Tetragonal LaAgO from first principles

The starting structure is a calculated one from the Alexandria database (agm005628749).

Method
Structure relaxed by r2SCAN in our DFT code. Relaxed separately: PBEsol (our DFT code) and the machine-learned potential MACE-MPA-0.

Computing times, on virtual CPUs of a shared AMD EPYC server
Method | k-points | One run
r2SCAN (our DFT code) | 6×6×3 | 22 s on 1 CPU
r2SCAN (VASP) | 6×6×3 | not given
PBEsol (our DFT code) | 6×6×3 | 15 s on 1 CPU
MS0 (VASP) | 6×6×3 | not given
r2SCAN (our DFT code, second run) | 6×6×3 | 18 s on 1 CPU
HISS+SOC (our DFT code) | 4×4×2 | 3.5 min on 2 CPUs
HSE06 (VASP) | 4×4×2 | not given
MACE-MPA-0 | n/a | under 1 s on 1 CPU
One run is the wall time to compute the 6-atom cell from scratch, at fixed geometry with those k-points, plus any analysis of its bands, orbitals and charges, which differs between methods. Semilocal runs correct the energies, forces and stresses of HISS+SOC (our DFT code) and HSE06 (VASP) for a coarse k-mesh, and a single run's time leaves them out.

Structure
{"space_group": "P4/nmm (No. 129, origin choice 1)", "abc_angstrom": [4.055, 4.055, 7.781], "angles": [90, 90, 90], "sites": [["O", "2a", 0, 0, 0], ["Ag", "2c", 0.5, 0, 0.4342], ["La", "2c", 0, 0.5, 0.1571]]}

Properties
Property | r2SCAN | PBEsol | MACE-MPA-0
Formation energy (eV/atom) | −2.124 | −1.978 | −2.101
Volume per atom (Å³) | 21.33 | 20.52 | 21.28
Bulk modulus (GPa) | n/a | 67 | 53
Shear modulus (GPa) | n/a | 23 | 27
Debye temperature from elasticity (K) | n/a | 222 | 237
Highest TO phonon at Γ (cm⁻¹) | n/a | 441 | 404

It has no band gap in r2SCAN. It has none in HISS+SOC or HSE06 either.

Stability
At 0 K, PBEsol finds no imaginary vibration at the zone centre, though MACE-MPA-0 finds a vibration that is very soft or unstable.